Relaxed structures: Mg2AlSi2

A uniaxial stress strained Mg2AlSi2 along [010]. Positive strain is tensile. Indices refer to the conventional cell of the ordered crystal (Immm). The atoms and the rest of the lattice relaxed, so that the only stress is the imposed one.

Mg2AlSi2 (Immm), relaxed in r2SCAN+D3(BJ) (our DFT code):
{"group": "Immm", "cell": {"a": 3.94, "b": 5.517, "c": 8.083}, "sites": [["Al", "2b", 0, 0.5, 0.5], ["Mg", "4i", 0, 0, 0.2864], ["Si", "4g", 0, 0.29, 0]]}

Mg2AlSi2 (Immm), relaxed in HSE06 (our DFT code):
{"group": "Immm", "cell": {"a": 3.965, "b": 5.564, "c": 8.162}, "sites": [["Al", "2b", 0, 0.5, 0.5], ["Mg", "4i", 0, 0, 0.2866], ["Si", "4g", 0, 0.2905, 0]]}

Mg2AlSi2 (Immm), relaxed in LDA (CP2K):
{"group": "Immm", "cell": {"a": 3.906, "b": 5.524, "c": 8.267}, "sites": [["Al", "2b", 0, 0.5, 0.5], ["Mg", "4i", 0, 0, 0.2838], ["Si", "4g", 0, 0.2915, 0]]}

Mg2AlSi2 (Immm), -1.6% uniaxial strain along [010], relaxed in r2SCAN (our DFT code):
{"group": "Immm", "cell": {"a": 3.971, "b": 5.456, "c": 8.187}, "sites": [["Al", "2b", 0, 0.5, 0.5], ["Mg", "4i", 0, 0, 0.2865], ["Si", "4g", 0, 0.289, 0]]}

Mg2AlSi2 (Immm), -1.6% uniaxial strain along [010], relaxed in PBEsol (our DFT code):
{"group": "Immm", "cell": {"a": 3.984, "b": 5.454, "c": 8.158}, "sites": [["Al", "2b", 0, 0.5, 0.5], ["Mg", "4i", 0, 0, 0.2879], ["Si", "4g", 0, 0.2878, 0]]}

Mg2AlSi2 (Immm), -1.6% uniaxial strain along [010], relaxed in r2SCAN+D3(BJ) (our DFT code):
{"group": "Immm", "cell": {"a": 3.953, "b": 5.429, "c": 8.096}, "sites": [["Al", "2b", 0, 0.5, 0.5], ["Mg", "4i", 0, 0, 0.2872], ["Si", "4g", 0, 0.2886, 0]]}

Mg2AlSi2 (Immm), -1.6% uniaxial strain along [010], relaxed in HSE06 (our DFT code):
{"group": "Immm", "cell": {"a": 3.976, "b": 5.473, "c": 8.215}, "sites": [["Al", "2b", 0, 0.5, 0.5], ["Mg", "4i", 0, 0, 0.2864], ["Si", "4g", 0, 0.2889, 0]]}

Mg2AlSi2 (Immm), -1.6% uniaxial strain along [010], relaxed in LDA (CP2K):
{"group": "Immm", "cell": {"a": 3.925, "b": 5.435, "c": 8.273}, "sites": [["Al", "2b", 0, 0.5, 0.5], ["Mg", "4i", 0, 0, 0.2847], ["Si", "4g", 0, 0.2899, 0]]}

Mg2AlSi2 (Immm), -0.8% uniaxial strain along [010], relaxed in r2SCAN (our DFT code):
{"group": "Immm", "cell": {"a": 3.963, "b": 5.501, "c": 8.182}, "sites": [["Al", "2b", 0, 0.5, 0.5], ["Mg", "4i", 0, 0, 0.2861], ["Si", "4g", 0, 0.2897, 0]]}

Mg2AlSi2 (Immm), -0.8% uniaxial strain along [010], relaxed in PBEsol (our DFT code):
{"group": "Immm", "cell": {"a": 3.974, "b": 5.498, "c": 8.153}, "sites": [["Al", "2b", 0, 0.5, 0.5], ["Mg", "4i", 0, 0, 0.2874], ["Si", "4g", 0, 0.2886, 0]]}

Mg2AlSi2 (Immm), -0.8% uniaxial strain along [010], relaxed in r2SCAN+D3(BJ) (our DFT code):
{"group": "Immm", "cell": {"a": 3.946, "b": 5.473, "c": 8.091}, "sites": [["Al", "2b", 0, 0.5, 0.5], ["Mg", "4i", 0, 0, 0.2868], ["Si", "4g", 0, 0.2893, 0]]}

Mg2AlSi2 (Immm), -0.8% uniaxial strain along [010], relaxed in HSE06 (our DFT code):
{"group": "Immm", "cell": {"a": 3.969, "b": 5.518, "c": 8.197}, "sites": [["Al", "2b", 0, 0.5, 0.5], ["Mg", "4i", 0, 0, 0.2863], ["Si", "4g", 0, 0.2897, 0]]}

Mg2AlSi2 (Immm), -0.8% uniaxial strain along [010], relaxed in LDA (CP2K):
{"group": "Immm", "cell": {"a": 3.915, "b": 5.479, "c": 8.267}, "sites": [["Al", "2b", 0, 0.5, 0.5], ["Mg", "4i", 0, 0, 0.2845], ["Si", "4g", 0, 0.2906, 0]]}

Mg2AlSi2 (Immm), +0.8% uniaxial strain along [010], relaxed in r2SCAN (our DFT code):
{"group": "Immm", "cell": {"a": 3.952, "b": 5.589, "c": 8.168}, "sites": [["Al", "2b", 0, 0.5, 0.5], ["Mg", "4i", 0, 0, 0.2854], ["Si", "4g", 0, 0.2911, 0]]}

Mg2AlSi2 (Immm), +0.8% uniaxial strain along [010], relaxed in PBEsol (our DFT code):
{"group": "Immm", "cell": {"a": 3.959, "b": 5.587, "c": 8.127}, "sites": [["Al", "2b", 0, 0.5, 0.5], ["Mg", "4i", 0, 0, 0.2869], ["Si", "4g", 0, 0.29, 0]]}

Mg2AlSi2 (Immm), +0.8% uniaxial strain along [010], relaxed in r2SCAN+D3(BJ) (our DFT code):
{"group": "Immm", "cell": {"a": 3.935, "b": 5.561, "c": 8.071}, "sites": [["Al", "2b", 0, 0.5, 0.5], ["Mg", "4i", 0, 0, 0.2862], ["Si", "4g", 0, 0.2907, 0]]}

Mg2AlSi2 (Immm), +0.8% uniaxial strain along [010], relaxed in HSE06 (our DFT code):
{"group": "Immm", "cell": {"a": 3.961, "b": 5.607, "c": 8.138}, "sites": [["Al", "2b", 0, 0.5, 0.5], ["Mg", "4i", 0, 0, 0.2867], ["Si", "4g", 0, 0.2911, 0]]}

Mg2AlSi2 (Immm), +0.8% uniaxial strain along [010], relaxed in LDA (CP2K):
{"group": "Immm", "cell": {"a": 3.902, "b": 5.568, "c": 8.249}, "sites": [["Al", "2b", 0, 0.5, 0.5], ["Mg", "4i", 0, 0, 0.2838], ["Si", "4g", 0, 0.2921, 0]]}

Mg2AlSi2 (Immm), +1.6% uniaxial strain along [010], relaxed in r2SCAN (our DFT code):
{"group": "Immm", "cell": {"a": 3.946, "b": 5.634, "c": 8.147}, "sites": [["Al", "2b", 0, 0.5, 0.5], ["Mg", "4i", 0, 0, 0.2854], ["Si", "4g", 0, 0.2916, 0]]}

Mg2AlSi2 (Immm), +1.6% uniaxial strain along [010], relaxed in PBEsol (our DFT code):
{"group": "Immm", "cell": {"a": 3.951, "b": 5.631, "c": 8.107}, "sites": [["Al", "2b", 0, 0.5, 0.5], ["Mg", "4i", 0, 0, 0.2868], ["Si", "4g", 0, 0.2904, 0]]}

Mg2AlSi2 (Immm), +1.6% uniaxial strain along [010], relaxed in r2SCAN+D3(BJ) (our DFT code):
{"group": "Immm", "cell": {"a": 3.929, "b": 5.605, "c": 8.053}, "sites": [["Al", "2b", 0, 0.5, 0.5], ["Mg", "4i", 0, 0, 0.2861], ["Si", "4g", 0, 0.2912, 0]]}

Mg2AlSi2 (Immm), +1.6% uniaxial strain along [010], relaxed in HSE06 (our DFT code):
{"group": "Immm", "cell": {"a": 3.955, "b": 5.651, "c": 8.123}, "sites": [["Al", "2b", 0, 0.5, 0.5], ["Mg", "4i", 0, 0, 0.2865], ["Si", "4g", 0, 0.2917, 0]]}

Mg2AlSi2 (Immm), +1.6% uniaxial strain along [010], relaxed in LDA (CP2K):
{"group": "Immm", "cell": {"a": 3.899, "b": 5.612, "c": 8.213}, "sites": [["Al", "2b", 0, 0.5, 0.5], ["Mg", "4i", 0, 0, 0.284], ["Si", "4g", 0, 0.2925, 0]]}

Mg2AlSi2 (Immm), +1.6% uniaxial strain along [010], other dimensions held, relaxed in r2SCAN (our DFT code):
{"group": "Immm", "cell": {"a": 3.957, "b": 5.634, "c": 8.178}, "sites": [["Al", "2b", 0, 0.5, 0.5], ["Mg", "4i", 0, 0, 0.2852], ["Si", "4g", 0, 0.2916, 0]]}

Mg2AlSi2 (Immm), +1.6% uniaxial strain along [010], other dimensions held, relaxed in PBEsol (our DFT code):
{"group": "Immm", "cell": {"a": 3.966, "b": 5.631, "c": 8.143}, "sites": [["Al", "2b", 0, 0.5, 0.5], ["Mg", "4i", 0, 0, 0.2867], ["Si", "4g", 0, 0.2904, 0]]}

Mg2AlSi2 (Immm), +1.6% uniaxial strain along [010], other dimensions held, relaxed in r2SCAN+D3(BJ) (our DFT code):
{"group": "Immm", "cell": {"a": 3.941, "b": 5.605, "c": 8.085}, "sites": [["Al", "2b", 0, 0.5, 0.5], ["Mg", "4i", 0, 0, 0.286], ["Si", "4g", 0, 0.2912, 0]]}

Mg2AlSi2 (Immm), +1.6% uniaxial strain along [010], other dimensions held, relaxed in HSE06 (our DFT code):
{"group": "Immm", "cell": {"a": 3.966, "b": 5.651, "c": 8.163}, "sites": [["Al", "2b", 0, 0.5, 0.5], ["Mg", "4i", 0, 0, 0.2864], ["Si", "4g", 0, 0.2917, 0]]}

Mg2AlSi2 (Immm), +1.6% uniaxial strain along [010], other dimensions held, relaxed in LDA (CP2K):
{"group": "Immm", "cell": {"a": 3.906, "b": 5.612, "c": 8.268}, "sites": [["Al", "2b", 0, 0.5, 0.5], ["Mg", "4i", 0, 0, 0.2829], ["Si", "4g", 0, 0.2927, 0]]}
